Relaxed structures: La4GePTe2

One point defect at a time was put into La4GePTe2: Te-on-P antisite; Te-on-Ge antisite; La vacancy (next to 1 Ge, 2 P and 3 Te). The perfect cell has 32 atoms. Its lattice was held, and the atoms relaxed.

A neutral Te-on-P antisite in La4GePTe2 (P2/m), 32-atom cell, relaxed in r2SCAN:
{"group": "C2/m", "cell": {"a": 15.38, "b": 17.787, "c": 9.052, "beta": 124.44}, "sites": [["Ge", "8j", 0.2498, 0.1252, 0.999], ["La", "4i", 0.2403, 0.5, 0.2233], ["La", "4i", 0.2484, 0.5, 0.7694], ["La", "8j", 0.0086, 0.3763, 0.7825], ["La", "8j", 0.0111, 0.1331, 0.7698], ["La", "8j", 0.2391, 0.2498, 0.2222], ["P", "2b", 0, 0.5, 0], ["P", "4g", 0, 0.2506, 0], ["Te", "2a", 0, 0, 0], ["Te", "2c", 0, 0, 0.5], ["Te", "2d", 0, 0.5, 0.5], ["Te", "4h", 0, 0.2559, 0.5], ["Te", "8j", 0.2488, 0.1247, 0.4984]]}

A neutral Te-on-P antisite in La4GePTe2 (P2/m), 32-atom cell, relaxed in PBEsol:
{"group": "C2/m", "cell": {"a": 15.142, "b": 17.51, "c": 8.904, "beta": 124.47}, "sites": [["Ge", "8j", 0.2498, 0.1252, 0.9993], ["La", "4i", 0.2405, 0.5, 0.2253], ["La", "4i", 0.2487, 0.5, 0.7671], ["La", "8j", 0.0074, 0.3764, 0.7806], ["La", "8j", 0.0097, 0.1329, 0.768], ["La", "8j", 0.2395, 0.2498, 0.2247], ["P", "2b", 0, 0.5, 0], ["P", "4g", 0, 0.2506, 0], ["Te", "2a", 0, 0, 0], ["Te", "2c", 0, 0, 0.5], ["Te", "2d", 0, 0.5, 0.5], ["Te", "4h", 0, 0.2563, 0.5], ["Te", "8j", 0.2489, 0.1247, 0.4986]]}

A neutral Te-on-Ge antisite in La4GePTe2 (P2/m), 32-atom cell, relaxed in r2SCAN:
{"group": "C2/m", "cell": {"a": 15.38, "b": 17.787, "c": 9.052, "beta": 124.44}, "sites": [["Ge", "2b", 0, 0.5, 0], ["Ge", "4g", 0, 0.2491, 0], ["La", "4i", 0.24, 0.5, 0.2201], ["La", "4i", 0.2485, 0.5, 0.7748], ["La", "8j", 0.0098, 0.3759, 0.7793], ["La", "8j", 0.0121, 0.1317, 0.7703], ["La", "8j", 0.2401, 0.2499, 0.2192], ["P", "8j", 0.2494, 0.1247, 0.999], ["Te", "2a", 0, 0, 0], ["Te", "2c", 0, 0, 0.5], ["Te", "2d", 0, 0.5, 0.5], ["Te", "4h", 0, 0.2543, 0.5], ["Te", "8j", 0.2484, 0.1245, 0.4971]]}

A neutral Te-on-Ge antisite in La4GePTe2 (P2/m), 32-atom cell, relaxed in PBEsol:
{"group": "C2/m", "cell": {"a": 15.142, "b": 17.51, "c": 8.904, "beta": 124.47}, "sites": [["Ge", "2b", 0, 0.5, 0], ["Ge", "4g", 0, 0.2492, 0], ["La", "4i", 0.2412, 0.5, 0.2218], ["La", "4i", 0.2488, 0.5, 0.7737], ["La", "8j", 0.0094, 0.3759, 0.7768], ["La", "8j", 0.0117, 0.1309, 0.7686], ["La", "8j", 0.2414, 0.2499, 0.2212], ["P", "8j", 0.2495, 0.1248, 0.9992], ["Te", "2a", 0, 0, 0], ["Te", "2c", 0, 0, 0.5], ["Te", "2d", 0, 0.5, 0.5], ["Te", "4h", 0, 0.2544, 0.5], ["Te", "8j", 0.2486, 0.1246, 0.4974]]}

A neutral La vacancy (next to 1 Ge, 2 P and 3 Te) in La4GePTe2 (P2/m), 32-atom cell, relaxed in r2SCAN:
31
Lattice="5.121 0 7.4647 -7.6899 8.8937 0.0017 -7.6899 -8.8937 0.0017" pbc="T T T"
P -3.757 -2.374 0.1
Ge -7.828 0 0.074
P -3.757 2.374 0.1
La -6.37 -2.184 1.585
La -2.614 0 1.587
La -6.37 2.184 1.585
La -6.423 -6.675 1.686
La -10.228 -4.423 1.679
La -10.295 0 1.689
La -10.228 4.423 1.679
La -6.423 6.675 1.686
Te -5.139 -4.432 3.725
Te -1.295 -2.214 3.701
Te -5.137 0 3.713
Te 2.524 0 3.726
Te -1.295 2.214 3.701
Te -5.139 4.432 3.725
Te -8.944 -2.213 3.767
Te -8.944 2.213 3.767
La -3.917 -6.68 5.792
La 0.014 -4.386 5.813
La -3.816 -2.188 5.786
La -7.685 0 5.839
La -3.816 2.188 5.786
La 0.014 4.386 5.813
La -3.917 6.68 5.792
Ge -2.551 -4.433 7.443
Ge 5.107 0 7.446
Ge -2.551 4.433 7.443
P -6.435 -2.22 7.457
P -6.435 2.22 7.457

A neutral La vacancy (next to 1 Ge, 2 P and 3 Te) in La4GePTe2 (P2/m), 32-atom cell, relaxed in PBEsol:
31
Lattice="5.0413 0 7.3392 -7.5711 8.7548 0.0023 -7.5711 -8.7548 0.0023" pbc="T T T"
P -3.707 -2.327 0.09
Ge -7.696 0 0.062
P -3.707 2.327 0.09
La -6.265 -2.162 1.588
La -2.582 0 1.571
La -6.265 2.162 1.588
La -6.312 -6.57 1.669
La -10.077 -4.36 1.666
La -10.147 0 1.674
La -10.077 4.36 1.666
La -6.312 6.57 1.669
Te -5.057 -4.364 3.659
Te -8.808 -2.177 3.7
Te -1.265 -2.157 3.654
Te -5.058 0 3.651
Te 2.464 0 3.675
Te -8.808 2.177 3.7
Te -1.265 2.157 3.654
Te -5.057 4.364 3.659
La -3.858 -6.576 5.677
La 0.022 -4.323 5.7
La -3.779 -2.165 5.667
La -7.552 0 5.729
La -3.779 2.165 5.667
La 0.022 4.323 5.7
La -3.858 6.576 5.677
Ge -2.515 -4.365 7.318
P -6.33 -2.19 7.334
Ge -10.111 0 7.323
P -6.33 2.19 7.334
Ge -2.515 4.365 7.318
